Crystal record: Sn4ZnPbS2Te4 (Cm)

Sn4ZnPbS2Te4 was modelled from Sn2GeSTe2 (P3m1; itself made from Sn2GeTe3 by substitution) by replacing 50% of the Ge by Pb in an ordered pattern, then replacing Ge by Zn.

Our DFT code relaxed the cell in PBEsol, with our DFT code's soft PAW datasets, plane waves to 420 eV, Gaussian smearing of 0.02 eV. That geometry also served for the hybrid HSE06 (VASP).

Computing times, on virtual CPUs of a shared AMD EPYC server
Method | k-points | One run
PBEsol (our DFT code) | 6×4×6 | 3.1 min on 1 CPU
r2SCAN (our DFT code) | 6×4×6 | 1.7 min on 2 CPUs
r2SCAN0 (VASP) | 3×2×3 | not given
HSE06 (VASP) | 3×2×3 | not given
One run is the wall time to compute the 12-atom cell from scratch, at fixed geometry with those k-points, plus any analysis of its bands, orbitals and charges, which differs between methods.

Spin-orbit coupling is left out of the properties listed below, though the crystal holds Pb and Te. The formation energy's elemental references include the S8 molecule.

{"space_group": "Cm (No. 8)", "abc_angstrom": [22.77, 4.316, 7.43], "angles": [90, 106.73, 90], "sites": [["S", "2a", 0.8207, 0, 0.5932], ["S", "2a", 0.3529, 0, 0.036], ["Pb", "2a", 0.2637, 0, 0.2486], ["Zn", "2a", 0.732, 0, 0.6858], ["Sn", "2a", 0.3922, 0, 0.7417], ["Sn", "2a", 0.9101, 0, 0.2292], ["Sn", "2a", 0.5777, 0, 0.2336], ["Sn", "2a", 0.085, 0, 0.7363], ["Te", "2a", 0.1731, 0, 0.498], ["Te", "2a", 0.6898, 0, 0.9871], ["Te", "2a", 0.9967, 0, 0.0003], ["Te", "2a", 0.506, 0, 0.5103]]}

At 0 K, PBEsol finds no imaginary vibration at the zone centre.

Property | PBEsol | HSE06
Band gap (eV) | 0.50 | 0.80
Formation energy (eV/atom) | −0.331 | n/a
Volume per atom (Å³) | 29.14 | n/a
Bulk modulus (GPa) | 26 | n/a

In PBEsol the gap is indirect; the valence edge is mainly Te p and Sn s; the conduction edge is mainly Sn p. r2SCAN0 typically makes a semiconductor's gap 0.7 eV too wide. The hybrid r2SCAN0 in the program VASP disagrees on the band gap, giving 1.32 eV. The machine-learned potential PET-OMat-S disagrees on the volume per atom, giving 32.14 Å³.